Crystal record: C16H20Te2 (P-1)

C16H20Te2 was derived from C16H20O2 (P-1) by replacing O by S, then replacing S by Te.

Structure relaxed by r2SCAN+D3(BJ) in our DFT code. Relaxed separately: the hybrid HSE06+D3(BJ) (our DFT code).

Computing times, on virtual CPUs of a shared AMD EPYC server
Method | k-points | One run
r2SCAN+D3(BJ) (our DFT code) | 3×3×3 | 80 s on 1 CPU
r2SCAN+rVV10 (our DFT code) | 3×3×3 | 36 s on 1 CPU
v2-sregTM (VASP) | 3×3×3 | not given
DD-PBE0 (VASP) | 2×2×2 | not given
HSE06+D3(BJ) (our DFT code) | 3×3×3 | 88 s on 2 CPUs
One run is the wall time to compute the 38-atom cell from scratch, at fixed geometry with those k-points, plus any analysis of its bands, orbitals and charges, which differs between methods. One run of DD-PBE0 (VASP) leaves out the run for its permittivity. Semilocal runs correct the energies, forces and stresses of HSE06+D3(BJ) (our DFT code) for a coarse k-mesh, and a single run's time leaves them out.

An atom moved by 1.0 Å as the cell relaxed, so its bonds may not be those that it was built with. The cell's proportions changed by 40% as it relaxed. Relaxed with rVV10 (Quantum ESPRESSO) in place of rVV10 (our DFT code), this cell has proportions that differ by 3%, so its geometry is uncertain. Spin-orbit coupling is left out of the properties listed below, though the crystal holds Te. The formation energy's elemental references include diamond-cubic C. HSE06+D3(BJ) (our DFT code): In tests on layered crystals, this functional made a layer's own lattice about 1% too small, and put the layers about 3% too close. The HSE06+D3(BJ) k-mesh is coarse, which can put its gap about 0.05 eV off.

Method | Band gap (eV) | Formation energy (eV/atom) | Volume per atom (Å³) | Bulk modulus (GPa)
r2SCAN+D3(BJ) | 2.23 | −0.061 | 10.13 | n/a
HSE06+D3(BJ) | 2.84 | −0.032 | 10.07 | 11

In r2SCAN+D3(BJ) the gap is indirect; the valence edge is mainly Te p and C p; the conduction edge is mainly C p. The hybrid DD-PBE0 in the program VASP disagrees on the band gap, giving 3.83 eV. The machine-learned potential PET-OMat-S+D3(BJ) has no result, as it relaxes the crystal to another structure.

At 0 K, r2SCAN+D3(BJ) finds no imaginary vibration at the zone centre.

The crystal is triclinic, P-1 (No. 2), with a = 5.766 Å, b = 8.814 Å, c = 8.827 Å, α = 62.6°, β = 76.3°, γ = 88.7°. Its sites are H 2i (0.093, 0.558, 0.223), 2i (0.005, 0.819, 0.249), 2i (0.381, 0.166, 0.571), 2i (0.150, 0.414, 0.073), 2i (0.299, 0.312, 0.244), 2i (0.277, 0.042, 0.217), 2i (0.128, 0.143, 0.048), 2i (0.511, 0.639, 0.136), 2i (0.637, 0.251, 0.034), 2i (0.439, 0.849, 0.084); C 2i (0.081, 0.439, 0.699), 2i (0.131, 0.290, 0.683), 2i (0.347, 0.282, 0.582), 2i (0.524, 0.423, 0.492), 2i (0.249, 0.580, 0.614), 2i (0.173, 0.291, 0.179), 2i (0.260, 0.166, 0.108), 2i (0.499, 0.763, 0.028); Te 2i (0.829, 0.192, 0.369).